Relaxed structures: MnPd5

One point defect at a time was put into MnPd5: Pd vacancy (site 1 of 3); Pd vacancy (site 3 of 3); Mn-on-Pd antisite (site 3 of 3). The perfect cell has 36 atoms. Its lattice was held, and the atoms relaxed.

A neutral Pd vacancy (site 1 of 3) in MnPd5 (Amm2), 36-atom cell, spin-polarized, relaxed in PBEsol:
35
Lattice="0 8.1793 0 0 0 8.9408 7.1091 4.0897 4.4704" pbc="T T T"
Mn 0 8.167 0
Pd 1.561 2.753 2.204
Pd 1.579 5.446 2.23
Pd 1.572 8.185 2.238
Pd 2.367 1.378 4.47
Pd 0 2.726 4.47
Mn 2.39 4.093 4.47
Pd 0 5.45 4.47
Pd 4.816 5.497 4.47
Pd 2.385 6.806 4.47
Mn 4.746 8.175 4.47
Pd 4.757 10.903 4.47
Pd 1.561 2.753 6.736
Pd 3.949 4.096 6.698
Pd 1.579 5.446 6.711
Pd 6.352 5.457 6.672
Pd 3.959 6.82 6.702
Pd 1.572 8.185 6.703
Pd 6.304 8.153 6.678
Pd 3.942 9.539 6.709
Pd 6.325 10.903 6.702
Pd 2.287 1.401 8.941
Pd 4.723 2.718 8.941
Mn 2.365 4.085 8.941
Mn 7.101 4.087 8.941
Pd 0.006 5.368 8.941
Pd 4.747 5.46 8.941
Pd 2.358 6.82 8.941
Mn 4.72 8.192 8.941
Pd 3.949 4.096 11.184
Pd 6.352 5.457 11.21
Pd 3.959 6.82 11.179
Pd 6.304 8.153 11.204
Pd 3.942 9.539 11.173
Pd 6.325 10.903 11.18

A neutral Pd vacancy (site 3 of 3) in MnPd5 (Amm2), 36-atom cell, spin-polarized, relaxed in PBEsol:
35
Lattice="0 8.1793 0 0 0 8.9408 7.1091 4.0897 4.4704" pbc="T T T"
Pd 0.028 2.724 0.034
Pd 1.579 5.396 2.235
Pd 1.574 8.213 2.235
Pd 2.361 1.389 4.435
Pd 0.028 2.724 4.436
Mn 2.36 4.077 4.448
Mn 0.004 0.006 4.471
Pd 4.745 5.452 4.466
Pd 2.365 6.814 4.465
Mn 4.737 8.176 4.468
Pd 7.108 9.54 4.476
Pd 4.734 10.9 4.466
Pd 1.586 2.737 6.706
Pd 3.942 4.093 6.706
Pd 1.584 5.446 6.706
Pd 6.355 5.464 6.706
Pd 3.964 6.824 6.706
Pd 1.577 8.187 6.706
Pd 6.342 8.167 6.706
Pd 3.955 9.535 6.706
Pd 6.336 10.92 6.706
Mn 0.004 0.006 8.94
Pd 4.745 5.452 8.945
Pd 2.365 6.814 8.946
Mn 4.737 8.176 8.943
Pd 7.108 9.54 8.936
Pd 4.734 10.9 8.945
Pd 2.361 1.389 8.976
Mn 2.36 4.077 8.963
Pd 3.895 4.061 11.176
Pd 6.323 5.454 11.176
Pd 3.937 6.815 11.176
Pd 6.305 8.174 11.176
Pd 3.927 9.551 11.176
Pd 6.315 10.916 11.176

A neutral Mn-on-Pd antisite (site 3 of 3) in MnPd5 (Amm2), 36-atom cell, spin-polarized, relaxed in PBEsol:
36
Lattice="0 8.1793 0 0 0 8.9408 7.1091 4.0897 4.4704" pbc="T T T"
Pd 0.015 2.729 0.016
Pd 0.002 5.454 0.001
Mn 1.555 2.679 2.189
Pd 1.575 5.377 2.245
Pd 1.571 8.184 2.232
Pd 2.368 1.401 4.437
Pd 0.038 2.737 4.438
Mn 0.005 0.009 4.47
Mn 2.393 4.132 4.538
Pd 0.002 5.46 4.473
Pd 4.746 5.458 4.464
Pd 2.368 6.827 4.468
Mn 4.737 8.182 4.467
Pd 4.743 10.904 4.474
Pd 1.581 2.735 6.705
Pd 3.946 4.093 6.717
Pd 6.334 5.45 6.705
Pd 1.579 5.457 6.714
Pd 3.954 6.823 6.709
Pd 1.57 8.187 6.701
Pd 6.315 8.174 6.701
Pd 3.95 9.538 6.703
Pd 6.332 10.909 6.707
Mn 2.382 4.108 8.923
Pd 2.369 6.813 8.949
Mn 0.001 8.178 8.936
Mn 4.74 8.175 8.942
Pd 4.74 10.902 8.944
Pd 2.368 1.382 8.953
Pd 4.752 5.458 8.951
Pd 3.891 4.049 11.184
Pd 6.32 5.449 11.17
Pd 3.938 6.804 11.178
Pd 6.306 8.173 11.173
Pd 3.945 9.533 11.177
Pd 6.313 10.916 11.177
